Relaxed structures: B6P5Sb

One point defect at a time was put into B6P5Sb: Sb-on-P antisite (site 4 of 5); Cu interstitial. The perfect cell has 48 atoms. Its lattice was held, and the atoms relaxed.

A neutral Cu interstitial in B6P5Sb (Cm), 48-atom cell, relaxed in r2SCAN:
49
Lattice="1.8999 -6.5805 -5.3901 -1.8999 -6.5805 5.3901 -8.5596 1.6451 -0.0036" pbc="T T T"
B -6.64 -4.936 -5.354
P -4.712 -4.935 -4.656
B -1.226 -6.586 -4.451
P 0.602 -6.583 -3.813
B -4.306 -6.565 -3.637
P -2.488 -6.582 -2.889
P -2.498 -3.284 -2.896
B 0.782 -8.211 -2.702
B 0.796 -4.937 -2.743
Sb -5.7 -6.585 -1.973
Sb -5.702 -3.288 -1.971
B -2.259 -4.933 -1.766
B -2.241 -8.226 -1.745
B -2.238 -1.644 -1.75
P -0.382 -4.935 -1.181
P -0.359 -11.517 -1.061
P -0.365 -8.255 -1.099
P -0.362 -1.617 -1.1
B -5.282 -4.935 -0.682
B -5.283 -1.642 -0.683
B -5.297 -8.191 -0.63
P -3.442 -11.524 -0.13
P -3.448 -8.221 -0.134
P -3.444 -4.934 -0.147
P -3.446 -1.642 -0.148
B -8.544 -8.228 0.035
B -0.004 -6.658 -0.018
B -0.003 -3.215 -0.018
P -6.617 -8.223 0.734
P -6.554 -4.988 0.709
P -6.553 -1.591 0.709
B -3.133 -9.871 0.936
B -3.152 -6.577 0.936
B -3.153 -3.288 0.931
Cu -8.229 -3.291 1.073
P -1.302 -9.871 1.575
P -1.348 -6.626 1.601
P -1.348 -3.243 1.6
B -6.219 -9.868 1.738
B -6.21 -6.597 1.756
B -6.178 -3.292 1.764
P -4.393 -6.58 2.51
P -4.379 -3.293 2.517
B -1.118 -8.244 2.686
B -1.134 -4.936 2.718
Sb -7.604 -6.574 3.418
Sb -7.563 -3.29 3.532
B -4.134 -4.94 3.654
B -7.192 -4.969 4.761

A neutral Cu interstitial in B6P5Sb (Cm), 48-atom cell, relaxed in PBEsol:
49
Lattice="1.8923 -6.5534 -5.3671 -1.8923 -6.5534 5.3671 -8.5259 1.6383 -0.0037" pbc="T T T"
B -6.612 -4.916 -5.331
P -4.7 -4.915 -4.634
B -1.221 -6.56 -4.433
P 0.603 -6.557 -3.799
B -4.287 -6.538 -3.624
P -2.475 -6.556 -2.877
P -2.485 -3.27 -2.884
B 0.775 -8.176 -2.692
B 0.789 -4.917 -2.734
Sb -5.681 -6.558 -1.967
Sb -5.682 -3.275 -1.966
B -2.252 -4.912 -1.759
B -2.235 -8.193 -1.738
B -2.23 -1.637 -1.743
P -0.381 -4.915 -1.175
P -0.358 -11.47 -1.054
P -0.365 -8.224 -1.094
P -0.362 -1.608 -1.095
B -5.26 -4.914 -0.677
B -5.26 -1.635 -0.678
B -5.274 -8.153 -0.621
P -3.425 -11.478 -0.128
P -3.43 -8.187 -0.133
P -3.428 -4.913 -0.146
P -3.429 -1.635 -0.147
B -8.508 -8.194 0.036
B -0.001 -6.629 -0.019
B 0.001 -3.202 -0.019
P -6.596 -8.189 0.732
P -6.534 -4.969 0.705
P -6.533 -1.584 0.705
B -3.121 -9.831 0.931
B -3.139 -6.549 0.931
B -3.141 -3.275 0.926
Cu -8.203 -3.277 1.08
P -1.294 -9.831 1.566
P -1.34 -6.6 1.592
P -1.341 -3.229 1.59
B -6.193 -9.827 1.728
B -6.183 -6.569 1.746
B -6.154 -3.279 1.752
P -4.373 -6.552 2.5
P -4.36 -3.28 2.506
B -1.118 -8.21 2.672
B -1.132 -4.915 2.705
Sb -7.577 -6.546 3.401
Sb -7.532 -3.277 3.523
B -4.119 -4.919 3.638
B -7.161 -4.953 4.748
